Relaxed structures: Mg2Cd4HgSe7

In Mg2Cd4HgSe7, one Se atom in 28 (site 3 of 7) was replaced by P, As or I. All runs used one cell of 56 atoms, in which the atoms and the lattice relaxed.

Mg2Cd4HgSe7 (R3m), relaxed in LDA (CP2K):
{"group": "R3m", "cell": {"a": 4.257, "c": 72.719}, "sites": [["Cd", "3a", 0, 0, 0.1436], ["Cd", "3a", 0, 0, 0.7136], ["Cd", "3a", 0, 0, 0.8583], ["Cd", "3a", 0, 0, 0.9987], ["Hg", "3a", 0, 0, 0.4284], ["Mg", "3a", 0, 0, 0.2854], ["Mg", "3a", 0, 0, 0.5724], ["Se", "3a", 0, 0, 0.1076], ["Se", "3a", 0, 0, 0.2501], ["Se", "3a", 0, 0, 0.3923], ["Se", "3a", 0, 0, 0.5371], ["Se", "3a", 0, 0, 0.6776], ["Se", "3a", 0, 0, 0.8223], ["Se", "3a", 0, 0, 0.9627]]}

P substituting for Se (site 3 of 7) in Mg2Cd4HgSe7 (R3m), 1 in 28, spin-polarized, relaxed in r2SCAN (our DFT code):
{"group": "R3m", "cell": {"a": 8.585, "c": 73.801}, "sites": [["Cd", "3a", 0, 0, 0.3564], ["Cd", "3a", 0, 0, 0.5016], ["Cd", "3a", 0, 0, 0.6416], ["Cd", "3a", 0, 0, 0.7865], ["Cd", "9b", 0.0002, 0.5001, 0.5018], ["Cd", "9b", 0.0002, 0.5001, 0.357], ["Cd", "9b", 0.0008, 0.5004, 0.6415], ["Cd", "9b", 0.0027, 0.5013, 0.7865], ["Hg", "3a", 0, 0, 0.0698], ["Hg", "9b", 0.0331, 0.5166, 0.0714], ["Mg", "3a", 0, 0, 0.2151], ["Mg", "3a", 0, 0, 0.9273], ["Mg", "9b", 0.0003, 0.5002, 0.215], ["Mg", "9b", 0.1667, 0.3334, 0.2608], ["P", "3a", 0, 0, 0.3907], ["Se", "3a", 0, 0, 0.1069], ["Se", "3a", 0, 0, 0.25], ["Se", "3a", 0, 0, 0.5377], ["Se", "3a", 0, 0, 0.6776], ["Se", "3a", 0, 0, 0.8225], ["Se", "3a", 0, 0, 0.9621], ["Se", "9b", 0, 0.5, 0.5378], ["Se", "9b", 0.0001, 0.5, 0.1076], ["Se", "9b", 0.0003, 0.5002, 0.25], ["Se", "9b", 0.0005, 0.5002, 0.8225], ["Se", "9b", 0.0016, 0.5008, 0.6774], ["Se", "9b", 0.0083, 0.5042, 0.393], ["Se", "9b", 0.1667, 0.3334, 0.2957]]}

P substituting for Se (site 3 of 7) in Mg2Cd4HgSe7 (R3m), 1 in 28, spin-polarized, relaxed in PBEsol (our DFT code):
{"group": "R3m", "cell": {"a": 8.532, "c": 73.245}, "sites": [["Cd", "3a", 0, 0, 0.3567], ["Cd", "3a", 0, 0, 0.5013], ["Cd", "3a", 0, 0, 0.642], ["Cd", "3a", 0, 0, 0.7863], ["Cd", "9b", 0.0001, 0.5001, 0.5015], ["Cd", "9b", 0.0008, 0.5004, 0.6418], ["Cd", "9b", 0.0018, 0.5009, 0.7864], ["Cd", "9b", 0.1668, 0.3336, 0.6904], ["Hg", "3a", 0, 0, 0.07], ["Hg", "9b", 0.0307, 0.5153, 0.0712], ["Mg", "3a", 0, 0, 0.2149], ["Mg", "3a", 0, 0, 0.9275], ["Mg", "9b", 0.0003, 0.5002, 0.2148], ["Mg", "9b", 0.1667, 0.3334, 0.261], ["P", "3a", 0, 0, 0.3909], ["Se", "3a", 0, 0, 0.1069], ["Se", "3a", 0, 0, 0.2501], ["Se", "3a", 0, 0, 0.5373], ["Se", "3a", 0, 0, 0.6778], ["Se", "3a", 0, 0, 0.8223], ["Se", "3a", 0, 0, 0.9625], ["Se", "9b", 0, 0.5, 0.5375], ["Se", "9b", 0.0004, 0.5002, 0.25], ["Se", "9b", 0.0004, 0.5002, 0.8223], ["Se", "9b", 0.0011, 0.5006, 0.6777], ["Se", "9b", 0.0078, 0.5039, 0.393], ["Se", "9b", 0.1667, 0.3334, 0.4407], ["Se", "9b", 0.1667, 0.3335, 0.2961]]}

As substituting for Se (site 3 of 7) in Mg2Cd4HgSe7 (R3m), 1 in 28, spin-polarized, relaxed in r2SCAN (our DFT code):
{"group": "R3m", "cell": {"a": 8.594, "c": 73.966}, "sites": [["As", "3a", 0, 0, 0.6098], ["Cd", "3a", 0, 0, 0.2129], ["Cd", "3a", 0, 0, 0.3585], ["Cd", "3a", 0, 0, 0.4984], ["Cd", "3a", 0, 0, 0.6452], ["Cd", "9b", 0.0005, 0.5003, 0.498], ["Cd", "9b", 0.1671, 0.3341, 0.9765], ["Cd", "9b", 0.1675, 0.3351, 0.6921], ["Cd", "9b", 0.1687, 0.3374, 0.5466], ["Hg", "3a", 0, 0, 0.9303], ["Hg", "9b", 0.179, 0.3581, 0.2612], ["Mg", "3a", 0, 0, 0.073], ["Mg", "3a", 0, 0, 0.7848], ["Mg", "9b", 0.0002, 0.5001, 0.0726], ["Mg", "9b", 0.167, 0.334, 0.1183], ["Se", "3a", 0, 0, 0.0383], ["Se", "3a", 0, 0, 0.1771], ["Se", "3a", 0, 0, 0.3226], ["Se", "3a", 0, 0, 0.4624], ["Se", "3a", 0, 0, 0.7499], ["Se", "3a", 0, 0, 0.8932], ["Se", "9b", 0.0002, 0.5001, 0.4621], ["Se", "9b", 0.0003, 0.5001, 0.0377], ["Se", "9b", 0.0006, 0.5003, 0.8919], ["Se", "9b", 0.167, 0.334, 0.0834], ["Se", "9b", 0.1671, 0.3341, 0.5107], ["Se", "9b", 0.1688, 0.3376, 0.6563], ["Se", "9b", 0.1704, 0.3409, 0.9405]]}

As substituting for Se (site 3 of 7) in Mg2Cd4HgSe7 (R3m), 1 in 28, spin-polarized, relaxed in PBEsol (our DFT code):
{"group": "R3m", "cell": {"a": 8.542, "c": 73.395}, "sites": [["As", "3a", 0, 0, 0.6096], ["Cd", "3a", 0, 0, 0.213], ["Cd", "3a", 0, 0, 0.3582], ["Cd", "3a", 0, 0, 0.4987], ["Cd", "3a", 0, 0, 0.6449], ["Cd", "9b", 0.0006, 0.5003, 0.4983], ["Cd", "9b", 0.1669, 0.3337, 0.9764], ["Cd", "9b", 0.1675, 0.3351, 0.6919], ["Cd", "9b", 0.1682, 0.3364, 0.5468], ["Hg", "3a", 0, 0, 0.9299], ["Hg", "9b", 0.1776, 0.3552, 0.2614], ["Mg", "3a", 0, 0, 0.0729], ["Mg", "3a", 0, 0, 0.785], ["Mg", "9b", 0.0002, 0.5001, 0.0724], ["Mg", "9b", 0.167, 0.334, 0.1185], ["Se", "3a", 0, 0, 0.0379], ["Se", "3a", 0, 0, 0.1772], ["Se", "3a", 0, 0, 0.3223], ["Se", "3a", 0, 0, 0.4627], ["Se", "3a", 0, 0, 0.7499], ["Se", "3a", 0, 0, 0.8931], ["Se", "9b", 0.0002, 0.5001, 0.4624], ["Se", "9b", 0.0004, 0.5002, 0.0373], ["Se", "9b", 0.0008, 0.5004, 0.892], ["Se", "9b", 0.167, 0.3341, 0.5109], ["Se", "9b", 0.1671, 0.3341, 0.0834], ["Se", "9b", 0.1686, 0.3372, 0.6561], ["Se", "9b", 0.17, 0.34, 0.9405]]}

I substituting for Se (site 3 of 7) in Mg2Cd4HgSe7 (R3m), 1 in 28, relaxed in r2SCAN (our DFT code):
{"group": "R3m", "cell": {"a": 8.651, "c": 74.314}, "sites": [["Cd", "3a", 0, 0, 0.2117], ["Cd", "3a", 0, 0, 0.3596], ["Cd", "3a", 0, 0, 0.4977], ["Cd", "3a", 0, 0, 0.6482], ["Cd", "9b", 0.0015, 0.5007, 0.4976], ["Cd", "9b", 0.1669, 0.3339, 0.5458], ["Cd", "9b", 0.1674, 0.3347, 0.6931], ["Cd", "9b", 0.1682, 0.3364, 0.978], ["Hg", "3a", 0, 0, 0.9266], ["Hg", "9b", 0.0485, 0.5243, 0.9264], ["I", "3a", 0, 0, 0.6087], ["Mg", "3a", 0, 0, 0.0733], ["Mg", "3a", 0, 0, 0.7848], ["Mg", "9b", 0, 0.5, 0.073], ["Mg", "9b", 0.1667, 0.3335, 0.1182], ["Se", "3a", 0, 0, 0.0386], ["Se", "3a", 0, 0, 0.1762], ["Se", "3a", 0, 0, 0.3237], ["Se", "3a", 0, 0, 0.4619], ["Se", "3a", 0, 0, 0.7501], ["Se", "3a", 0, 0, 0.8911], ["Se", "9b", 0.0003, 0.5001, 0.4618], ["Se", "9b", 0.0004, 0.5002, 0.1767], ["Se", "9b", 0.0011, 0.5005, 0.8912], ["Se", "9b", 0.0081, 0.504, 0.6087], ["Se", "9b", 0.1667, 0.3334, 0.3716], ["Se", "9b", 0.1669, 0.3337, 0.0835], ["Se", "9b", 0.1692, 0.3383, 0.6572]]}

I substituting for Se (site 3 of 7) in Mg2Cd4HgSe7 (R3m), 1 in 28, relaxed in PBEsol (our DFT code):
{"group": "R3m", "cell": {"a": 8.6, "c": 73.663}, "sites": [["Cd", "3a", 0, 0, 0.352], ["Cd", "3a", 0, 0, 0.502], ["Cd", "3a", 0, 0, 0.6406], ["Cd", "3a", 0, 0, 0.7881], ["Cd", "9b", 0.0006, 0.5003, 0.7874], ["Cd", "9b", 0.0013, 0.5006, 0.6406], ["Cd", "9b", 0.0033, 0.5017, 0.3555], ["Cd", "9b", 0.1673, 0.3347, 0.8354], ["Hg", "3a", 0, 0, 0.0733], ["Hg", "9b", 0.189, 0.3781, 0.4067], ["I", "3a", 0, 0, 0.3916], ["Mg", "3a", 0, 0, 0.215], ["Mg", "3a", 0, 0, 0.9269], ["Mg", "9b", 0, 0.5, 0.9272], ["Mg", "9b", 0.0001, 0.5001, 0.2149], ["Se", "3a", 0, 0, 0.1088], ["Se", "3a", 0, 0, 0.25], ["Se", "3a", 0, 0, 0.5378], ["Se", "3a", 0, 0, 0.6765], ["Se", "3a", 0, 0, 0.8236], ["Se", "3a", 0, 0, 0.9618], ["Se", "9b", 0.0002, 0.5001, 0.9622], ["Se", "9b", 0.0004, 0.5002, 0.2499], ["Se", "9b", 0.005, 0.5025, 0.6765], ["Se", "9b", 0.1668, 0.3336, 0.8712], ["Se", "9b", 0.1669, 0.3337, 0.1565], ["Se", "9b", 0.1671, 0.3342, 0.442], ["Se", "9b", 0.1706, 0.3412, 0.7248]]}

I substituting for Se (site 3 of 7) in Mg2Cd4HgSe7 (R3m), 1 in 28, relaxed in LDA (CP2K):
{"group": "R3m", "cell": {"a": 8.55, "c": 73.214}, "sites": [["Cd", "3a", 0, 0, 0.212], ["Cd", "3a", 0, 0, 0.3592], ["Cd", "3a", 0, 0, 0.4983], ["Cd", "3a", 0, 0, 0.6477], ["Cd", "9b", 0.0017, 0.5009, 0.4983], ["Cd", "9b", 0.1667, 0.3334, 0.5462], ["Cd", "9b", 0.1672, 0.3344, 0.6925], ["Cd", "9b", 0.1683, 0.3366, 0.9777], ["Hg", "3a", 0, 0, 0.9267], ["Hg", "9b", 0.0459, 0.5229, 0.9267], ["I", "3a", 0, 0, 0.608], ["Mg", "3a", 0, 0, 0.0727], ["Mg", "3a", 0, 0, 0.7851], ["Mg", "9b", 0.0004, 0.5002, 0.0726], ["Mg", "9b", "1/6", "1/3", 0.1186], ["Se", "3a", 0, 0, 0.0377], ["Se", "3a", 0, 0, 0.1765], ["Se", "3a", 0, 0, 0.3232], ["Se", "3a", 0, 0, 0.4625], ["Se", "3a", 0, 0, 0.75], ["Se", "3a", 0, 0, 0.8913], ["Se", "9b", 0.0005, 0.5003, 0.1772], ["Se", "9b", 0.0005, 0.5003, 0.4624], ["Se", "9b", 0.0014, 0.5007, 0.8915], ["Se", "9b", 0.0087, 0.5043, 0.6085], ["Se", "9b", 0.1667, 0.3335, 0.3708], ["Se", "9b", 0.1668, 0.3336, 0.0835], ["Se", "9b", 0.1691, 0.3382, 0.6566]]}
